Relaxed structures: RhPdAs

Films of RhPdAs with (100) faces were cut to different thicknesses. Each has the bulk's composition, and bare surfaces. Indices refer to the conventional cell of the ordered crystal (P4/nmm). The in-plane lattice was held at the bulk's, and all atoms relaxed.

RhPdAs (P4/nmm), relaxed in r2SCAN+D3(BJ)-ATM:
{"group": "P4/nmm", "origin": 2, "cell": {"a": 3.872, "c": 6.155}, "sites": [["As", "2c", 0.25, 0.25, 0.2413], ["Pd", "2c", 0.25, 0.25, 0.6296], ["Rh", "2a", 0.25, 0.75, 0]]}

The (100) surface of RhPdAs (P4/nmm), 3.9 Å film, relaxed in r2SCAN:
6
Lattice="3.8877 0 0 0 6.1691 0 0 0 14.9259" pbc="T T F"
Rh 0 0.011 6.491
As 1.944 4.74 6.494
Pd 1.944 2.276 6.92
Pd 0 3.893 8.006
As 0 1.429 8.432
Rh 1.944 6.158 8.435

The (100) surface of RhPdAs (P4/nmm), 3.9 Å film, relaxed in PBEsol:
6
Lattice="3.8532 0 0 0 6.1332 0 0 0 14.9259" pbc="T T F"
Rh 0 0.028 6.496
As 1.927 4.694 6.481
Pd 1.927 2.245 6.933
Pd 0 3.888 7.993
As 0 1.439 8.445
Rh 1.927 6.105 8.43

The (100) surface of RhPdAs (P4/nmm), 3.9 Å film, relaxed in r2SCAN+D3(BJ)-ATM:
6
Lattice="3.8721 0 0 0 6.1552 0 0 0 14.9259" pbc="T T F"
Rh 0 0.017 6.489
As 1.936 4.727 6.488
Pd 1.936 2.267 6.916
Pd 0 3.888 8.01
As 0 1.428 8.438
Rh 1.936 6.138 8.437

The (100) surface of RhPdAs (P4/nmm), 5.8 Å film, relaxed in r2SCAN:
9
Lattice="3.8877 0 0 0 6.1691 0 0 0 16.8519" pbc="T T F"
As 1.944 4.731 6.394
Rh 0 6.097 6.497
Pd 1.944 2.352 6.928
As 0 1.431 8.426
Pd 0 3.915 8.426
Rh 1.944 6.068 8.426
Pd 1.944 2.352 9.923
Rh 0 6.097 10.355
As 1.944 4.731 10.458

The (100) surface of RhPdAs (P4/nmm), 5.8 Å film, relaxed in PBEsol:
9
Lattice="3.8532 0 0 0 6.1332 0 0 0 16.8519" pbc="T T F"
As 1.927 4.682 6.403
Rh 0 6.078 6.509
Pd 1.927 2.318 6.946
As 0 1.449 8.426
Pd 0 3.92 8.426
Rh 1.927 6.029 8.426
Pd 1.927 2.318 9.905
Rh 0 6.078 10.343
As 1.927 4.682 10.448

The (100) surface of RhPdAs (P4/nmm), 5.8 Å film, relaxed in r2SCAN+D3(BJ)-ATM:
9
Lattice="3.8721 0 0 0 6.1552 0 0 0 16.8519" pbc="T T F"
As 1.936 4.716 6.395
Rh 0 6.09 6.495
Pd 1.936 2.342 6.928
As 0 1.432 8.426
Pd 0 3.909 8.426
Rh 1.936 6.053 8.426
Pd 1.936 2.342 9.924
Rh 0 6.09 10.357
As 1.936 4.716 10.457

The (100) surface of RhPdAs (P4/nmm), 7.7 Å film, relaxed in r2SCAN:
12
Lattice="3.8877 0 0 0 6.1691 0 0 0 18.7778" pbc="T T F"
As 1.944 4.706 6.428
Rh 0 6.085 6.458
Pd 1.944 2.323 6.952
As 0 1.441 8.327
Pd 0 3.88 8.373
Rh 1.944 6.076 8.421
Rh 0 0.093 10.356
Pd 1.944 2.289 10.405
As 1.944 4.728 10.451
Pd 0 3.846 11.826
Rh 1.944 0.084 12.32
As 0 1.463 12.35

The (100) surface of RhPdAs (P4/nmm), 7.7 Å film, relaxed in PBEsol:
12
Lattice="3.8532 0 0 0 6.1332 0 0 0 18.7778" pbc="T T F"
As 1.927 4.688 6.443
Rh 0 6.098 6.49
Pd 1.927 2.32 6.986
As 0 1.478 8.369
Pd 0 3.903 8.385
Rh 1.927 6.057 8.431
Rh 0 0.076 10.347
Pd 1.927 2.23 10.393
As 1.927 4.655 10.409
Pd 0 3.813 11.791
Rh 1.927 0.035 12.288
As 0 1.445 12.334

The (100) surface of RhPdAs (P4/nmm), 7.7 Å film, relaxed in r2SCAN+D3(BJ)-ATM:
12
Lattice="3.8721 0 0 0 6.1552 0 0 0 18.7778" pbc="T T F"
As 1.936 4.701 6.43
Rh 0 6.087 6.464
Pd 1.936 2.327 6.963
As 0 1.448 8.339
Pd 0 3.881 8.395
Rh 1.936 6.069 8.423
Rh 0 0.086 10.355
Pd 1.936 2.274 10.382
As 1.936 4.707 10.438
Pd 0 3.829 11.815
Rh 1.936 0.068 12.314
As 0 1.454 12.348

The (100) surface of RhPdAs (P4/nmm), 9.6 Å film, relaxed in r2SCAN:
15
Lattice="3.8877 0 0 0 6.1691 0 0 0 20.7037" pbc="T T F"
As 1.944 4.734 6.385
Rh 0 6.106 6.456
Pd 1.944 2.378 6.991
As 0 1.443 8.349
Rh 1.944 6.093 8.393
Pd 0 3.878 8.514
Rh 0 0.042 10.352
Pd 1.944 2.298 10.352
As 1.944 4.677 10.352
Pd 0 3.878 12.19
Rh 1.944 6.093 12.31
As 0 1.443 12.355
Pd 1.944 2.378 13.713
Rh 0 6.106 14.248
As 1.944 4.734 14.319

The (100) surface of RhPdAs (P4/nmm), 9.6 Å film, relaxed in PBEsol:
15
Lattice="3.8532 0 0 0 6.1332 0 0 0 20.7037" pbc="T T F"
As 1.927 4.691 6.417
Rh 0 6.092 6.491
Pd 1.927 2.345 7.025
As 0 1.459 8.387
Rh 1.927 6.053 8.415
Pd 0 3.885 8.495
Rh 0 0.032 10.352
Pd 1.927 2.252 10.352
As 1.927 4.62 10.352
Pd 0 3.885 12.209
As 0 1.459 12.317
Rh 1.927 6.053 12.289
Pd 1.927 2.345 13.679
Rh 0 6.092 14.212
As 1.927 4.691 14.287

The (100) surface of RhPdAs (P4/nmm), 9.6 Å film, relaxed in r2SCAN+D3(BJ)-ATM:
15
Lattice="3.8721 0 0 0 6.1552 0 0 0 20.7037" pbc="T T F"
As 1.936 4.723 6.389
Rh 0 6.103 6.46
Pd 1.936 2.373 7.003
As 0 1.443 8.36
Rh 1.936 6.076 8.398
Pd 0 3.869 8.537
Rh 0 0.04 10.352
Pd 1.936 2.283 10.352
As 1.936 4.658 10.352
Pd 0 3.869 12.167
As 0 1.443 12.344
Rh 1.936 6.076 12.306
Pd 1.936 2.373 13.701
Rh 0 6.103 14.244
As 1.936 4.723 14.314
